Relaxed structures: TeO2

In TeO2, one O atom in 16 (next to 1 Te) was replaced by H, Si or Br. All runs used one cell of 24 atoms, in which the atoms and the lattice relaxed.

H substituting for O (next to 1 Te) in TeO2 (P212121), 1 in 16, spin-polarized, relaxed in HSE06 (VASP):
24
Lattice="4.4143 4.8781 0.0093 4.5354 -4.9779 0.0309 -4.5146 0.067 -8.9549" pbc="T T T"
O 1.21 -1.798 -8.507
O 1.197 3.279 -8.531
Te -0.564 -2.258 -7.992
Te -0.515 2.712 -8.014
O 0.674 1.315 -6.897
H 0.392 -3.517 -6.838
O 3.741 -1.255 -6.46
O -0.82 -1.112 -6.549
Te 0.438 0.217 -5.426
Te 4.95 0.088 -5.304
O 3.197 0.74 -4.905
O -1.278 0.747 -4.843
O 1.04 -3.144 -4.145
O 0.979 1.714 -4.113
Te 2.718 2.229 -3.588
Te 2.765 -2.696 -3.508
O 1.552 -1.335 -2.386
O 6.077 -1.477 -2.297
O 2.957 -3.816 -2.05
O 3.017 1.098 -2.146
Te 1.845 -0.181 -0.971
Te 6.24 -0.334 -0.86
O 3.551 -0.71 -0.387
O 7.979 -0.756 -0.238

H substituting for O (next to 1 Te) in TeO2 (P212121), 1 in 16, spin-polarized, relaxed in PBEsol (VASP):
24
Lattice="4.2315 4.8735 0.0127 4.3624 -4.9865 0.0418 -4.3509 0.0812 -8.6177" pbc="T T T"
O 1.153 -1.822 -8.151
O 1.134 3.262 -8.201
Te -0.678 -2.351 -7.698
Te -0.632 2.662 -7.739
O 0.72 1.161 -6.769
H 0.404 -3.698 -6.654
O -0.889 -1.285 -6.155
O 3.501 -1.423 -6.061
Te 0.547 0.149 -5.195
Te 4.854 0.01 -5.088
O -1.236 0.717 -4.652
O 3.047 0.713 -4.724
O 0.991 -3.117 -4.018
O 0.927 1.755 -3.961
Te 2.729 2.316 -3.48
Te 2.779 -2.631 -3.403
O 1.392 -1.151 -2.444
O 5.755 -1.323 -2.316
O 2.986 1.266 -1.927
O 2.919 -3.647 -1.831
Te 1.678 -0.099 -0.922
Te 5.868 -0.263 -0.778
O 3.422 -0.714 -0.379
O 7.675 -0.728 -0.182

H substituting for O (next to 1 Te) in TeO2 (P212121), 1 in 16, spin-polarized, relaxed in r2SCAN (VASP):
24
Lattice="4.368 4.8382 0.009 4.4845 -4.9343 0.037 -4.4718 0.0709 -8.8305" pbc="T T T"
O 1.176 -1.774 -8.361
O 1.162 3.257 -8.404
Te -0.611 -2.29 -7.883
Te -0.56 2.653 -7.917
H 0.405 -3.567 -6.772
O 0.717 1.237 -6.848
O -0.871 -1.17 -6.406
O 3.647 -1.318 -6.311
Te 0.486 0.17 -5.341
Te 4.94 0.046 -5.224
O -1.245 0.734 -4.775
O 3.176 0.736 -4.847
O 1.043 -3.1 -4.104
O 0.983 1.712 -4.055
Te 2.782 -2.625 -3.473
Te 2.735 2.266 -3.549
O 1.477 -1.247 -2.399
O 5.952 -1.404 -2.288
O 3.042 1.156 -2.075
O 2.969 -3.716 -1.979
Te 1.785 -0.125 -0.95
Te 6.12 -0.276 -0.825
O 3.497 -0.7 -0.383
O 7.877 -0.732 -0.217

Br substituting for O (next to 1 Te) in TeO2 (P212121), 1 in 16, spin-polarized, relaxed in HSE06 (VASP) (doubtful: two programs disagree under PBEsol):
24
Lattice="4.47 5.21 -0.1257 4.6064 -5.3297 0.1628 -4.575 0.3123 -8.9083" pbc="T T T"
O 1.115 -1.408 -8.711
O 1.163 3.741 -8.593
Te -0.647 -1.811 -8.172
Te -0.561 3.142 -8.061
O 0.486 1.667 -7.02
Br 1.254 -3.591 -6.772
O -0.747 -0.828 -6.617
O 3.762 -1.245 -6.34
Te 0.468 0.537 -5.531
O 3.249 0.808 -4.853
Te 4.831 -0.25 -4.816
O -1.177 0.796 -4.664
O 1.09 2.133 -4.361
O 5.488 1.304 -3.558
Te 2.813 2.333 -3.591
Te 2.683 -3.027 -3.355
O 1.472 -1.459 -2.366
O 6.435 -1.315 -2.443
O 2.641 1.237 -2.116
O 3.242 -3.834 -1.785
Te 1.598 -0.259 -0.973
Te 6.459 -0.249 -0.942
O 3.409 -0.66 -0.461
O 8.096 -0.78 -0.192

Br substituting for O (next to 1 Te) in TeO2 (P212121), 1 in 16, spin-polarized, relaxed in PBEsol (VASP) (doubtful: two programs disagree under PBEsol):
24
Lattice="4.3216 5.1609 -0.1014 4.4488 -5.2756 0.1122 -4.3972 0.2532 -8.5672" pbc="T T T"
O 1.139 -1.516 -8.334
O 1.185 3.617 -8.314
Te -0.712 -1.959 -7.88
Te -0.591 2.992 -7.782
O 0.543 1.437 -6.891
Br 1.313 -3.793 -6.591
O -0.772 -1.039 -6.237
O 3.603 -1.43 -6.017
Te 0.525 0.407 -5.284
O 3.135 0.791 -4.757
Te 4.717 -0.356 -4.541
O -1.149 0.701 -4.401
O 1.041 2.143 -4.231
Te 2.844 2.385 -3.531
O 5.248 1.348 -3.379
Te 2.645 -2.907 -3.294
O 1.355 -1.276 -2.498
O 6.162 -1.211 -2.458
O 2.691 1.369 -1.956
O 3.181 -3.604 -1.63
Te 1.505 -0.153 -0.989
Te 6.127 -0.199 -0.878
O 3.351 -0.66 -0.509
O 7.842 -0.701 -0.181

Br substituting for O (next to 1 Te) in TeO2 (P212121), 1 in 16, spin-polarized, relaxed in r2SCAN (VASP) (doubtful: two programs disagree under PBEsol):
24
Lattice="4.4299 5.1532 -0.1195 4.5558 -5.2638 0.1478 -4.5213 0.2905 -8.7768" pbc="T T T"
O 1.105 -1.434 -8.558
O 1.174 3.679 -8.498
Te -0.695 -1.866 -8.068
Te -0.558 3.054 -7.97
O 0.536 1.553 -6.956
Br 1.29 -3.626 -6.665
O -0.805 -0.899 -6.485
O 3.712 -1.308 -6.224
Te 0.49 0.444 -5.435
O 3.227 0.81 -4.829
Te 4.797 -0.296 -4.703
O -1.16 0.726 -4.551
O 1.073 2.091 -4.283
Te 2.832 2.362 -3.581
O 5.422 1.314 -3.475
Te 2.677 -2.95 -3.341
O 1.415 -1.337 -2.434
O 6.329 -1.258 -2.43
O 2.727 1.292 -2.062
O 3.233 -3.691 -1.725
Te 1.578 -0.174 -0.998
Te 6.336 -0.21 -0.899
O 3.389 -0.652 -0.491
O 8.004 -0.728 -0.174
